Relaxed structures: Ga3AlO6

One point defect at a time was put into Ga3AlO6: Ga-on-Al antisite; Al-on-Ga antisite (site 3 of 3). The perfect cell has 40 atoms. Its lattice was held, and the atoms relaxed.

A neutral Ga-on-Al antisite in Ga3AlO6 (R3), 40-atom cell, relaxed in PBE (VASP):
{"group": "R3", "cell": {"a": 10.003, "c": 13.504}, "sites": [["Al", "9b", 0.0001, 0.4998, 0.3505], ["Ga", "3a", 0, 0, 0.1409], ["Ga", "3a", 0, 0, 0.3545], ["Ga", "3a", 0, 0, 0.6447], ["Ga", "3a", 0, 0, 0.8553], ["Ga", "9b", 0.002, 0.5011, 0.6448], ["Ga", "9b", 0.166, 0.3334, 0.1895], ["Ga", "9b", 0.1671, 0.831, 0.4747], ["O", "9b", 0, 0.8481, 0.2504], ["O", "9b", 0.0017, 0.352, 0.2536], ["O", "9b", 0.0068, 0.6588, 0.7488], ["O", "9b", 0.0074, 0.181, 0.0827], ["O", "9b", 0.0083, 0.1586, 0.7499], ["O", "9b", 0.017, 0.8316, 0.5858], ["O", "9b", 0.1677, 0.4851, 0.0849], ["O", "9b", 0.1697, 0.6864, 0.5859]]}

A neutral Al-on-Ga antisite (site 3 of 3) in Ga3AlO6 (R3), 40-atom cell, relaxed in PBE (VASP):
{"group": "R3", "cell": {"a": 10.003, "c": 13.504}, "sites": [["Al", "3a", 0, 0, 0.1458], ["Al", "3a", 0, 0, 0.3508], ["Al", "9b", 0.1674, 0.3359, 0.6846], ["Ga", "3a", 0, 0, 0.6445], ["Ga", "3a", 0, 0, 0.8558], ["Ga", "9b", 0, 0.5005, 0.645], ["Ga", "9b", 0.0017, 0.5005, 0.8555], ["Ga", "9b", 0.1664, 0.833, 0.4742], ["O", "9b", 0.0004, 0.8542, 0.2504], ["O", "9b", 0.0015, 0.3518, 0.2536], ["O", "9b", 0.0066, 0.6579, 0.7489], ["O", "9b", 0.0071, 0.1746, 0.0847], ["O", "9b", 0.0082, 0.1598, 0.7499], ["O", "9b", 0.0162, 0.8304, 0.5859], ["O", "9b", 0.1684, 0.6854, 0.5857], ["O", "9b", 0.1736, 0.4914, 0.0827]]}
